Relaxed structures: Ge2SnF8

One point defect at a time was put into a sheet of Ge2SnF8: F vacancy (site 1 of 3); Sn-on-Ge antisite. The perfect cell has 33 atoms. Its lattice was held, and the atoms relaxed.

A sheet of Ge2SnF8, relaxed in HSE06:
33
Lattice="10.3368 5.7527 0 -7.5572 5.7459 0 0 0 15.6766" pbc="T T F"
Ge -4.589 3.489 6.505
Ge 1.376 3.491 6.505
Ge -0.217 9.24 6.505
F -6.3 4.79 6.627
F -0.335 4.792 6.627
F 5.63 4.794 6.627
F 0.188 1.621 6.733
F -3.105 5.133 6.733
F 2.86 5.136 6.733
F 8.825 5.138 6.733
F -1.404 7.37 6.733
F 4.56 7.372 6.733
F -2.873 2.185 7.349
F 3.091 2.187 7.349
F 1.499 7.935 7.349
Sn 0 0 7.838
Sn -1.593 5.748 7.838
Sn 4.372 5.75 7.838
F -4.684 3.561 8.328
F 1.281 3.563 8.328
F -0.312 9.312 8.328
F -1.781 4.127 8.944
F 4.184 4.129 8.944
F -6.045 6.361 8.944
F -0.08 6.363 8.944
F 5.884 6.365 8.944
F 2.591 9.877 8.944
F -1.258 0.956 9.05
F -2.85 6.704 9.05
F 3.114 6.707 9.05
Ge -2.968 2.257 9.172
Ge 2.997 2.259 9.172
Ge 1.404 8.007 9.172

A sheet of Ge2SnF8, relaxed in PBEsol:
33
Lattice="10.2555 5.7358 0 -7.4705 5.6799 0 0 0 15.6766" pbc="T T F"
Ge -4.488 3.412 6.513
Ge 1.421 3.431 6.513
Ge -0.141 9.129 6.513
F -6.216 4.726 6.613
F -0.308 4.745 6.613
F 5.601 4.764 6.613
F 0.185 1.633 6.717
F -3.086 5.084 6.717
F 2.823 5.103 6.717
F 8.731 5.121 6.717
F -1.377 7.332 6.717
F 4.531 7.35 6.717
F -2.855 2.171 7.297
F 3.054 2.189 7.297
F 1.492 7.888 7.297
Sn 0 0 7.838
Sn -1.562 5.699 7.838
Sn 4.347 5.717 7.838
F -4.616 3.509 8.379
F 1.293 3.528 8.379
F -0.269 9.227 8.379
F -1.746 4.066 8.959
F 4.162 4.084 8.959
F -5.946 6.294 8.959
F -0.038 6.313 8.959
F 5.871 6.332 8.959
F 2.6 9.783 8.959
F -1.254 0.954 9.064
F -2.816 6.652 9.064
F 3.093 6.671 9.064
Ge -2.983 2.268 9.164
Ge 2.926 2.287 9.164
Ge 1.364 7.985 9.164

A sheet of Ge2SnF8, relaxed in r2SCAN:
33
Lattice="10.1775 5.771 0 -7.3377 5.579 0 0 0 15.6766" pbc="T T F"
Ge -4.426 3.365 6.474
Ge 1.412 3.429 6.474
Ge -0.087 9.072 6.474
F -6.122 4.655 6.557
F -0.284 4.719 6.557
F 5.555 4.783 6.557
F 0.154 1.645 6.757
F -3.043 5.055 6.757
F 2.796 5.119 6.757
F 8.634 5.183 6.757
F -1.345 7.287 6.757
F 4.493 7.351 6.757
F -2.762 2.1 7.379
F 3.077 2.164 7.379
F 1.577 7.807 7.379
Sn 0 0 7.838
Sn -1.499 5.643 7.838
Sn 4.339 5.707 7.838
F -4.576 3.479 8.298
F 1.262 3.543 8.298
F -0.237 9.186 8.298
F -1.654 3.998 8.92
F 4.185 4.062 8.92
F -5.794 6.167 8.92
F 0.044 6.231 8.92
F 5.882 6.295 8.92
F 2.686 9.705 8.92
F -1.216 0.924 9.12
F -2.715 6.567 9.12
F 3.123 6.631 9.12
Ge -2.911 2.214 9.203
Ge 2.927 2.278 9.203
Ge 1.428 7.921 9.203

A sheet of Ge2SnF8, relaxed in r2SCAN+rVV10:
33
Lattice="10.0881 5.7702 0 -7.2251 5.4934 0 0 0 15.6766" pbc="T T F"
Ge -4.339 3.299 6.461
Ge 1.432 3.392 6.461
F -6.032 4.586 6.528
F -0.261 4.679 6.528
F 5.51 4.771 6.528
Ge -0.022 8.977 6.461
F 0.142 1.651 6.767
F -3.007 5.008 6.767
F 2.764 5.1 6.767
F 8.536 5.192 6.767
F -1.312 7.236 6.767
F 4.459 7.329 6.767
F -2.709 2.06 7.389
F 3.062 2.152 7.389
F 1.608 7.738 7.389
Sn 0 0 7.838
Sn -1.454 5.586 7.838
Sn 4.317 5.678 7.838
F -4.516 3.433 8.288
F 1.255 3.526 8.288
F -0.199 9.111 8.288
F -1.596 3.935 8.909
F 4.175 4.027 8.909
F -5.673 6.071 8.909
F 0.098 6.164 8.909
F 5.87 6.256 8.909
F 2.721 9.613 8.909
F -1.193 0.907 9.148
F -2.647 6.493 9.148
F 3.124 6.585 9.148
Ge -2.886 2.194 9.216
Ge 2.885 2.286 9.216
Ge 1.431 7.872 9.216

A neutral F vacancy (site 1 of 3) in a sheet of Ge2SnF8, 33-atom cell, spin-polarized, relaxed in HSE06:
32
Lattice="10.3368 5.7527 0 -7.5572 5.7459 0 0 0 15.6766" pbc="T T F"
Ge 1.319 3.534 6.32
Ge -4.54 3.52 6.479
F -2.95 4.946 6.485
F -1.183 7.271 6.485
Ge -0.233 9.184 6.479
F 5.385 4.683 6.581
F -6.258 5.055 6.581
F 0.116 1.783 6.71
F -0.162 4.661 6.736
F 2.685 5.162 6.71
F 8.804 5.236 6.757
F 4.46 7.366 6.757
F 7.33 7.951 7.31
F 1.45 8.06 7.31
Sn -0.009 0.112 7.809
Sn 4.262 5.729 7.809
Sn -1.628 5.775 7.806
F 1.634 3.295 8.184
F -3.703 7.353 8.18
F -4.643 3.776 8.272
F -0.508 9.215 8.272
F -1.768 3.948 8.915
F 5.734 6.279 8.949
F 0.095 6.398 8.915
F 2.635 10.045 8.949
F 1.438 0.818 8.987
F -1.276 1.128 9.006
F 3.968 4.146 8.987
F 2.944 6.678 9.006
Ge -2.946 2.325 9.163
Ge 1.345 7.967 9.163
Ge 2.839 2.379 9.46

A neutral F vacancy (site 1 of 3) in a sheet of Ge2SnF8, 33-atom cell, spin-polarized, relaxed in PBEsol:
32
Lattice="10.2555 5.7358 0 -7.4705 5.6799 0 0 0 15.6766" pbc="T T F"
Ge 1.362 3.476 6.277
F -3.067 4.918 6.428
F -1.212 7.357 6.428
Ge -4.523 3.441 6.457
Ge -0.178 9.155 6.457
F 5.392 4.633 6.602
F -6.146 4.963 6.602
F 0.156 1.765 6.67
F -0.115 4.598 6.669
F 2.688 5.095 6.67
F 8.745 5.241 6.73
F 4.42 7.305 6.73
F 7.316 7.925 7.251
F 1.452 7.965 7.251
Sn -1.649 5.765 7.734
Sn 0.003 0.12 7.832
Sn 4.232 5.682 7.832
F 1.698 3.22 8.17
F -4.62 3.628 8.321
F -0.384 9.199 8.321
F -3.459 7.141 8.37
F -1.214 1.155 9.036
F -1.895 4.029 8.983
F 4.012 4.057 9.01
F 5.733 6.269 8.952
F -5.96 6.446 9.01
F -0.042 6.466 8.983
F 2.909 6.578 9.036
F 2.624 9.933 8.952
Ge -3.021 2.346 9.128
Ge 1.278 8.001 9.128
Ge 2.84 2.352 9.51

A neutral F vacancy (site 1 of 3) in a sheet of Ge2SnF8, 33-atom cell, spin-polarized, relaxed in r2SCAN:
32
Lattice="10.1775 5.771 0 -7.3377 5.579 0 0 0 15.6766" pbc="T T F"
Ge -4.376 3.423 6.432
Ge 1.385 3.45 6.415
Ge -0.129 9.008 6.432
F 5.295 4.681 6.514
F -2.819 4.84 6.462
F -6.094 4.933 6.514
F -1.078 7.129 6.462
F -0.102 4.58 6.692
F 0.057 1.81 6.81
F 2.61 5.168 6.81
F 8.597 5.247 6.811
F 4.422 7.37 6.811
F 1.536 7.944 7.331
F 7.272 7.874 7.331
Sn -0.023 0.087 7.83
Sn -1.536 5.671 7.82
Sn 4.249 5.706 7.83
F -3.664 7.289 7.924
F -4.504 3.751 8.217
F -0.479 9.044 8.217
F 1.564 3.314 8.322
F -1.608 3.826 8.865
F 0.222 6.234 8.865
F 5.782 6.21 8.925
F 2.741 9.825 8.925
F 3.974 4.112 8.997
F -5.898 6.357 8.997
F -1.283 1.03 9.1
F 3.003 6.668 9.1
Ge -2.891 2.278 9.181
Ge 1.371 7.884 9.181
Ge 2.856 2.331 9.41

A neutral F vacancy (site 1 of 3) in a sheet of Ge2SnF8, 33-atom cell, spin-polarized, relaxed in r2SCAN+rVV10:
32
Lattice="10.0881 5.7702 0 -7.2251 5.4934 0 0 0 15.6766" pbc="T T F"
Ge -4.303 3.362 6.411
Ge 1.407 3.41 6.44
F -2.769 4.79 6.446
F -1.039 7.066 6.446
Ge -0.073 8.925 6.411
F 5.254 4.679 6.489
F -6.012 4.857 6.489
F -0.079 4.54 6.678
F 0.045 1.809 6.839
F 2.586 5.151 6.839
F 8.492 5.245 6.837
F 4.396 7.356 6.837
F 7.236 7.828 7.337
F 1.572 7.876 7.337
Sn -0.026 0.078 7.84
Sn -1.506 5.625 7.816
Sn 4.235 5.682 7.84
F -3.6 7.218 7.865
F -4.435 3.716 8.198
F -0.45 8.957 8.198
F 1.549 3.302 8.359
F -1.56 3.781 8.853
F 0.256 6.171 8.853
F 5.784 6.17 8.918
F 2.781 9.718 8.918
F 3.975 4.078 8.995
F -5.775 6.251 8.995
F -1.265 1 9.137
F 3.015 6.629 9.137
Ge -2.87 2.26 9.187
Ge 1.372 7.839 9.187
Ge 2.856 2.308 9.4

A neutral Sn-on-Ge antisite in a sheet of Ge2SnF8, 33-atom cell, relaxed in HSE06:
33
Lattice="10.3368 5.7527 0 -7.5572 5.7459 0 0 0 15.6766" pbc="T T F"
Ge 1.503 3.395 6.516
Ge -4.56 3.513 6.485
Ge -0.232 9.205 6.485
F 5.679 4.777 6.633
F -0.452 4.881 6.563
F 4.067 10.499 6.633
F 0.263 1.571 6.736
F 2.929 5.077 6.736
F 8.848 5.119 6.694
F 4.585 7.355 6.694
F -3.223 5.204 6.767
F -1.504 7.465 6.767
F -2.807 2.207 7.338
F 2.974 2.276 7.307
F 1.495 7.865 7.338
Sn -1.634 5.78 7.81
Sn 4.415 5.762 7.828
Sn 2.78 11.454 7.828
F 1.225 3.606 8.337
F -0.262 9.299 8.322
F 5.679 9.269 8.322
F -1.828 4.171 8.944
F -0.136 6.396 8.944
F 5.935 6.375 8.919
F 2.596 9.825 8.919
F 4.251 4.148 8.966
F -6.045 6.291 8.966
F 3.153 6.683 9.046
F 9.113 6.678 9.046
F -2.88 6.727 9.055
Ge -2.954 2.288 9.15
Ge 1.378 7.985 9.15
Sn 2.906 2.327 9.421

A neutral Sn-on-Ge antisite in a sheet of Ge2SnF8, 33-atom cell, relaxed in PBEsol:
33
Lattice="10.2555 5.7358 0 -7.4705 5.6799 0 0 0 15.6766" pbc="T T F"
Ge -4.473 3.429 6.496
Ge 1.496 3.374 6.524
Ge -0.153 9.11 6.496
F -0.352 4.779 6.551
F 5.624 4.773 6.607
F 4.036 10.438 6.607
F 0.213 1.605 6.726
F -3.134 5.119 6.734
F 2.857 5.083 6.726
F 8.725 5.109 6.688
F -1.424 7.369 6.734
F 4.542 7.36 6.688
F -2.834 2.188 7.285
F 2.996 2.233 7.294
F 1.481 7.863 7.285
Sn -1.555 5.694 7.808
Sn 4.372 5.741 7.824
Sn 2.768 11.385 7.824
F 1.241 3.568 8.382
F -0.261 9.223 8.368
F 5.646 9.238 8.368
F -1.74 4.068 8.943
F -0.038 6.306 8.943
F 5.897 6.355 8.942
F 2.584 9.751 8.942
F 4.219 4.135 8.992
F -5.98 6.226 8.992
F -2.788 6.631 9.081
F 3.114 6.684 9.052
F 8.994 6.665 9.052
Ge -2.971 2.284 9.15
Ge 1.352 7.97 9.15
Sn 2.892 2.312 9.408

A neutral Sn-on-Ge antisite in a sheet of Ge2SnF8, 33-atom cell, relaxed in r2SCAN:
33
Lattice="10.1775 5.771 0 -7.3377 5.579 0 0 0 15.6766" pbc="T T F"
Ge -4.397 3.382 6.46
Ge 1.514 3.352 6.47
F -0.412 4.816 6.502
Ge -0.095 9.04 6.46
F 5.625 4.775 6.563
F 4.082 10.36 6.563
F 0.24 1.583 6.746
F 2.878 5.052 6.746
F 8.657 5.165 6.726
F 4.517 7.334 6.726
F -3.171 5.128 6.796
F -1.45 7.391 6.796
F 2.952 2.258 7.317
F -2.683 2.113 7.38
F 1.585 7.727 7.38
Sn -1.556 5.686 7.812
Sn 4.385 5.711 7.829
Sn 2.848 11.304 7.829
F 1.187 3.601 8.283
F -0.173 9.173 8.3
F 5.631 9.193 8.3
F -1.717 4.059 8.929
F 4.257 4.059 8.921
F -5.772 6.099 8.921
F -0.031 6.276 8.929
F 5.929 6.299 8.902
F 2.695 9.659 8.902
F -1.155 0.906 9.122
F -2.765 6.605 9.116
F 3.157 6.578 9.122
Ge -2.886 2.239 9.19
Ge 1.41 7.89 9.19
Sn 2.815 2.363 9.435

A neutral Sn-on-Ge antisite in a sheet of Ge2SnF8, 33-atom cell, relaxed in r2SCAN+rVV10:
33
Lattice="10.0881 5.7702 0 -7.2251 5.4934 0 0 0 15.6766" pbc="T T F"
Ge -4.308 3.313 6.45
Ge -0.028 8.943 6.45
Ge 1.515 3.328 6.453
F -0.38 4.769 6.482
F 5.577 4.764 6.531
F 4.08 10.294 6.531
F 8.557 5.174 6.734
F 4.482 7.313 6.734
F 0.219 1.594 6.754
F 2.84 5.041 6.754
F -3.123 5.074 6.811
F -1.407 7.331 6.811
F 2.943 2.243 7.326
F -2.633 2.075 7.393
F 1.614 7.661 7.393
Sn -1.505 5.625 7.819
Sn 4.362 5.682 7.825
Sn 2.871 11.22 7.825
F 1.174 3.587 8.267
F -0.136 9.104 8.292
F 5.597 9.145 8.292
F -1.654 3.993 8.927
F 4.245 4.025 8.906
F -5.652 6.005 8.906
F 0.027 6.204 8.927
F 5.916 6.258 8.888
F 2.731 9.568 8.888
F -1.136 0.887 9.149
F -2.695 6.529 9.145
F 3.159 6.536 9.149
Ge -2.861 2.211 9.207
Ge 1.422 7.843 9.207
Sn 2.773 2.372 9.441
